ScInSi2O7 (C2/c)

ScInSi2O7 was built from ScInSi2O7 (C2; itself made from Sc2Si2O7 by substitution) by rearranging the Sc and In atoms into a pattern of space group C2/c.

GPAW relaxed the cell in PBEsol, with GPAW's PBE PAW data sets, plane waves to 800 eV, Gaussian smearing of 0.02 eV. That geometry also served for the hybrid HSE06 (VASP) and r2SCAN+rVV10 (VASP). A copy was also relaxed with the machine-learned potential SevenNet-0.

Computing times, on virtual CPUs of a shared server
Method | k-points | One run
PBEsol (GPAW) | 4×3×3 | 7 min on 8 CPUs
r2SCAN+rVV10 (VASP) | 4×3×3 | not given
HSE06 (VASP) | 2×2×2 | not given
SevenNet-0 | n/a | under 1 s on 1 CPU
One run is the wall time to compute the 22-atom cell from scratch, at fixed geometry with those k-points, plus any analysis of its bands, orbitals and charges, which differs between methods.

Monoclinic, C2/c (No. 15), with a = 10.280 Å, b = 8.582 Å, c = 6.556 Å, β = 116.0°
O 8f (0.1051, 0.592, 0.119), 8f (0.1098, 0.091, 0.622), 4c (1/4, 1/4, 0), 8f (0.1398, 0.255, 0.286)
Si 8f (0.2957, 0.249, 0.271)
Sc 4e (0, 0.442, 1/4)
In 4e (0, 0.058, 1/4)

Sc has 6 O at 2.09 to 2.19 Å; In has 6 O at 2.11 to 2.21 Å; Si has 4 O at 1.63 to 1.65 Å.

At 0 K, SevenNet-0 finds no imaginary vibration at the zone centre. In PBEsol another ordering, of space group C2/m, lies 2 meV/atom lower.

Band gap (eV): PBEsol gives 3.58, HSE06 gives 5.46, r2SCAN+rVV10 gives 4.24
Formation energy (eV/atom): PBEsol gives −2.737, SevenNet-0 gives −2.746
Volume per atom (Å³): PBEsol gives 11.81, SevenNet-0 gives 12.13
Bulk modulus (GPa): SevenNet-0 gives 150
Harmonic-mean electron mass (m_e): PBEsol gives 0.461, r2SCAN+rVV10 gives 0.472
Harmonic-mean hole mass (m_e): r2SCAN+rVV10 gives 2.72

In PBEsol the gap is direct in this ordered cell; the valence edge is mainly O p; the conduction edge is mainly In s and O s.